Relaxed structures: Be12Ta

One point defect at a time was put into Be12Ta: Ta-on-Be antisite (14-fold site); Be vacancy (12-fold site). The perfect cell has 26 atoms. Its lattice was held, and the atoms relaxed.

Be12Ta (C2/m), relaxed in PBEsol (GPAW):
{"group": "C2/m", "cell": {"a": 8.428, "b": 7.308, "c": 4.199, "beta": 119.88}, "sites": [["Be", "4e", 0.25, 0.25, 0], ["Be", "4f", 0.25, 0.25, 0.5], ["Be", "4g", 0, 0.3519, 0], ["Be", "4h", 0, 0.2155, 0.5], ["Be", "4i", 0.1482, 0.5, 0.6483], ["Be", "4i", 0.2156, 0, 0.7157], ["Ta", "2a", 0, 0, 0]]}

A neutral Ta-on-Be antisite (14-fold site) in Be12Ta (C2/m), 26-atom cell, relaxed in PBEsol (GPAW):
26
Lattice="2.0993 3.6541 -3.6541 2.0993 -3.6541 -3.6541 -6.298 3.6541 -3.6541" pbc="T T T"
Be -1.91 3.584 -8.414
Be -2.069 1.666 -7.302
Be 2.069 1.666 -7.315
Be 0 2.512 -7.308
Be -1.883 3.58 -6.233
Be 2.127 -0.07 -6.069
Be -2.114 -0.066 -5.826
Be 1.017 1.624 -5.467
Be -3.129 1.846 -5.46
Be -1.031 1.757 -5.47
Be 3.133 1.757 -5.452
Be -3.117 5.278 -5.495
Be -1.068 5.411 -5.492
Be 0.015 3.588 -5.136
Be -4.226 3.584 -4.893
Be -0.216 -0.074 -4.729
Ta 2.099 -3.324 -3.654
Ta 2.099 -0.478 -3.654
Be -2.099 1.004 -3.654
Be 2.099 1.753 -3.654
Be -0.005 1.894 -3.689
Ta -2.099 3.585 -3.654
Be -4.194 1.894 -3.619
Be -0.189 -0.07 -2.548
Be 1.065 1.757 -1.856
Be -1.07 1.846 -1.848

A neutral Be vacancy (12-fold site) in Be12Ta (C2/m), 26-atom cell, relaxed in PBEsol (GPAW):
25
Lattice="2.0993 3.6541 -3.6541 2.0993 -3.6541 -3.6541 -6.298 3.6541 -3.6541" pbc="T T T"
Be -3.136 5.472 -9.113
Be -2.079 3.615 -8.396
Ta -4.127 0.004 -7.285
Be 2.099 1.55 -7.308
Be -2.099 1.58 -7.308
Be -4.16 2.56 -7.305
Be -0.039 2.56 -7.311
Be -2.12 3.615 -6.22
Be -2.105 0.021 -5.667
Be 2.105 0.011 -5.748
Be 1.034 -1.81 -5.482
Be -1.07 1.844 -5.457
Be 1.065 1.844 -5.48
Be -5.228 5.499 -5.505
Be -3.132 5.477 -5.536
Be -1.063 5.472 -5.503
Be -3.166 1.823 -5.426
Be -4.193 3.675 -5.295
Be -0.006 3.665 -5.214
Be -0.02 0.01 -4.736
Be 2.022 1.06 -3.666
Be 0 2.114 -3.654
Ta -2.171 3.658 -3.678
Be -2.022 1.06 -3.643
Be 0.02 0.01 -2.572
